Relaxed structures: Sr3LaTaAl3O12

One point defect at a time was put into Sr3LaTaAl3O12: O vacancy (site 6 of 7); Al vacancy (site 2 of 2); Sr vacancy (site 1 of 2). The perfect cell has 40 atoms. Its lattice was held, and the atoms relaxed.

Sr3LaTaAl3O12 (Amm2), relaxed in r2SCAN:
{"group": "Amm2", "cell": {"a": 3.884, "b": 10.853, "c": 10.89}, "sites": [["Al", "2b", 0.5, 0, 0.7659], ["Al", "4e", 0.5, 0.2496, 0.0124], ["La", "2a", 0, 0, 0.527], ["O", "2a", 0, 0, 0.2661], ["O", "2a", 0, 0, 0.7593], ["O", "4d", 0, 0.2441, 0.514], ["O", "4e", 0.5, 0.1211, 0.6355], ["O", "4e", 0.5, 0.1242, 0.3922], ["O", "4e", 0.5, 0.1257, 0.8877], ["O", "4e", 0.5, 0.1282, 0.1364], ["Sr", "2a", 0, 0, 0.9996], ["Sr", "4d", 0, 0.2395, 0.7642], ["Ta", "2b", 0.5, 0, 0.26]]}

A neutral O vacancy (site 6 of 7) in Sr3LaTaAl3O12 (Amm2), 40-atom cell, relaxed in r2SCAN:
39
Lattice="-7.7678 0 0 3.8839 -5.4267 5.4449 -3.8839 5.4267 5.4449" pbc="T T T"
O -1.942 -1.368 1.436
O -5.826 -1.364 1.467
O -5.826 1.39 1.493
O -1.942 1.395 1.498
Ta -5.826 0.001 2.837
Ta -1.942 0.001 2.835
Sr -7.84 2.809 2.843
Sr -3.812 2.809 2.843
Sr -3.869 -2.834 2.923
Sr -0.015 -2.834 2.923
O -3.883 -0.021 2.912
O -0.001 -0.021 2.912
O 1.942 -4.185 4.247
O -1.942 -4.067 4.227
O -1.942 1.37 4.243
O -9.71 4.07 4.207
O -5.826 -1.376 4.256
O -1.942 -1.336 4.294
O -5.826 1.386 4.262
Sr -3.814 -5.385 5.456
Sr -0.07 -5.385 5.456
Al -9.71 2.766 5.529
O -7.655 2.769 5.496
O -3.997 2.769 5.496
Al -1.942 -2.733 5.583
Al 1.942 -2.743 5.578
O -3.885 -2.638 5.592
O 0.001 -2.638 5.592
La -3.896 -0.091 5.753
La 0.012 -0.091 5.753
Al -5.826 2.541 5.765
O -1.942 1.405 6.839
O -5.826 -1.309 6.914
O -1.942 -1.311 7.01
O -5.826 1.253 6.994
Al -1.942 0.198 8.162
O -3.804 -0.047 8.31
O -0.08 -0.047 8.31
Al -5.826 -0.024 8.377

A neutral O vacancy (site 6 of 7) in Sr3LaTaAl3O12 (Amm2), 40-atom cell, relaxed in PBEsol:
39
Lattice="-7.7509 0 0 3.8755 -5.4115 5.4299 -3.8755 5.4115 5.4299" pbc="T T T"
O -1.938 -1.364 1.429
O -5.813 -1.367 1.469
O -5.813 1.381 1.48
O -1.938 1.395 1.496
Ta -5.813 0.002 2.834
Ta -1.938 0 2.83
Sr -7.83 2.801 2.835
Sr -3.796 2.801 2.835
Sr -3.86 -2.829 2.915
Sr -0.015 -2.829 2.915
O -3.875 -0.026 2.915
O -0.001 -0.026 2.915
O 1.938 -4.177 4.24
O -1.938 -4.048 4.208
O -5.813 1.397 4.241
O -1.938 1.369 4.232
O -9.689 4.062 4.196
O -5.813 -1.367 4.254
O -1.938 -1.325 4.294
Sr -3.797 -5.368 5.438
Sr -0.078 -5.368 5.438
Al -9.689 2.756 5.516
O -7.647 2.763 5.478
O -3.979 2.763 5.478
Al -1.938 -2.719 5.572
Al 1.938 -2.733 5.564
O -3.877 -2.624 5.576
O 0.001 -2.624 5.576
La -3.887 -0.092 5.736
La 0.012 -0.092 5.736
Al -5.813 2.54 5.739
O -1.938 1.391 6.816
O -5.813 -1.304 6.893
O -1.938 -1.317 6.995
O -5.813 1.243 6.964
Al -1.938 0.186 8.143
O -3.801 -0.051 8.285
O -0.074 -0.051 8.285
Al -5.813 -0.024 8.348

A neutral Al vacancy (site 2 of 2) in Sr3LaTaAl3O12 (Amm2), 40-atom cell, relaxed in r2SCAN:
39
Lattice="-7.7678 0 0 3.8839 -5.4267 5.4449 -3.8839 5.4267 5.4449" pbc="T T T"
O -5.826 -1.384 1.452
O -1.942 -1.345 1.533
O -5.826 1.441 1.512
O -1.942 1.414 1.484
Sr -3.803 -2.799 2.814
Sr -0.081 -2.799 2.814
Ta -5.826 0.011 2.809
Ta -1.942 0.003 2.826
O -7.766 0.014 2.89
O -3.885 0.014 2.89
Sr -7.692 2.821 2.943
Sr -3.96 2.821 2.943
O 1.942 -4.046 4.222
O -5.826 -1.392 4.242
O -9.71 4.049 4.216
O -1.942 -4.083 4.276
O -1.942 -1.365 4.262
O -5.826 1.226 4.28
O -1.942 1.345 4.297
Sr -7.674 5.284 5.461
Sr -3.978 5.284 5.461
O -3.883 -2.657 5.593
Al -1.942 -2.702 5.582
O -0.001 -2.657 5.593
Al 1.942 -2.716 5.574
O -7.897 2.598 5.599
O -3.755 2.598 5.599
Al -9.71 2.723 5.583
La -7.671 0.154 5.704
La -3.981 0.154 5.704
O -5.826 -1.34 6.925
O -1.942 -1.276 6.876
O -1.942 1.342 6.95
O -5.826 1.168 7.049
O -7.766 0.011 8.281
O -3.885 0.011 8.281
Al -1.942 0.071 8.272
Al -5.826 -0.046 8.41
O -1.942 -1.24 9.507

A neutral Al vacancy (site 2 of 2) in Sr3LaTaAl3O12 (Amm2), 40-atom cell, relaxed in PBEsol:
39
Lattice="-7.7509 0 0 3.8755 -5.4115 5.4299 -3.8755 5.4115 5.4299" pbc="T T T"
O -5.813 -1.369 1.439
O -1.938 -1.343 1.51
O -1.938 1.42 1.488
O -5.813 1.459 1.526
Sr -3.792 -2.796 2.81
Sr -0.083 -2.796 2.81
Ta -5.813 0.013 2.806
Ta -1.938 0.001 2.819
O -7.749 0.018 2.886
O -3.877 0.018 2.886
Sr -7.675 2.817 2.93
Sr -3.951 2.817 2.93
O 1.938 -4.046 4.217
O -5.813 -1.395 4.221
O -1.938 -1.375 4.235
O -9.689 4.024 4.198
O -1.938 -4.08 4.271
O -5.813 1.212 4.299
O -1.938 1.324 4.299
Sr -7.651 5.256 5.438
Sr -3.975 5.256 5.438
Al -1.938 -2.69 5.567
Al 1.938 -2.705 5.559
O -3.876 -2.639 5.58
O 0 -2.639 5.58
O -7.865 2.584 5.585
O -3.762 2.584 5.585
Al -9.689 2.71 5.569
La -7.651 0.157 5.692
La -3.975 0.157 5.692
O -1.938 -1.255 6.846
O -5.813 -1.316 6.895
O -1.938 1.349 6.934
O -5.813 1.19 7.022
Al -1.938 0.067 8.249
O -7.748 0.011 8.253
O -3.878 0.011 8.253
Al -5.813 -0.044 8.382
O -1.938 -1.262 9.484

A neutral Sr vacancy (site 1 of 2) in Sr3LaTaAl3O12 (Amm2), 40-atom cell, relaxed in r2SCAN:
{"group": "Imm2", "cell": {"a": 7.768, "b": 10.853, "c": 10.89}, "sites": [["Al", "4c", 0.245, 0, 0.7699], ["Al", "8e", 0.2482, 0.2481, 0.0118], ["La", "2a", 0, 0, 0.5225], ["La", "2b", 0, 0.5, 0.0241], ["O", "2a", 0, 0, 0.2711], ["O", "2a", 0, 0, 0.7561], ["O", "2b", 0, 0.5, 0.2586], ["O", "2b", 0, 0.5, 0.7705], ["O", "4d", 0, 0.2423, 0.5128], ["O", "4d", 0, 0.2625, 0.0148], ["O", "8e", 0.242, 0.3682, 0.6384], ["O", "8e", 0.2424, 0.3714, 0.3857], ["O", "8e", 0.2488, 0.1207, 0.6363], ["O", "8e", 0.2493, 0.1236, 0.3928], ["Sr", "2b", 0, 0.5, 0.4985], ["Sr", "4d", 0, 0.2363, 0.7712], ["Sr", "4d", 0, 0.2576, 0.2594], ["Ta", "4c", 0.2488, 0, 0.2541]]}

A neutral Sr vacancy (site 1 of 2) in Sr3LaTaAl3O12 (Amm2), 40-atom cell, relaxed in PBEsol:
{"group": "Imm2", "cell": {"a": 7.751, "b": 10.823, "c": 10.86}, "sites": [["Al", "4c", 0.2455, 0, 0.7694], ["Al", "8e", 0.2487, 0.2487, 0.0119], ["La", "2a", 0, 0, 0.5227], ["La", "2b", 0, 0.5, 0.0244], ["O", "2a", 0, 0, 0.2711], ["O", "2a", 0, 0, 0.7552], ["O", "2b", 0, 0.5, 0.258], ["O", "2b", 0, 0.5, 0.7723], ["O", "4d", 0, 0.241, 0.513], ["O", "4d", 0, 0.2634, 0.0146], ["O", "8e", 0.2412, 0.3678, 0.6385], ["O", "8e", 0.2416, 0.371, 0.3853], ["O", "8e", 0.2489, 0.1233, 0.3932], ["O", "8e", 0.2493, 0.1202, 0.6359], ["Sr", "2b", 0, 0.5, 0.4976], ["Sr", "4d", 0, 0.2357, 0.7714], ["Sr", "4d", 0, 0.2581, 0.2594], ["Ta", "4c", 0.249, 0, 0.2548]]}
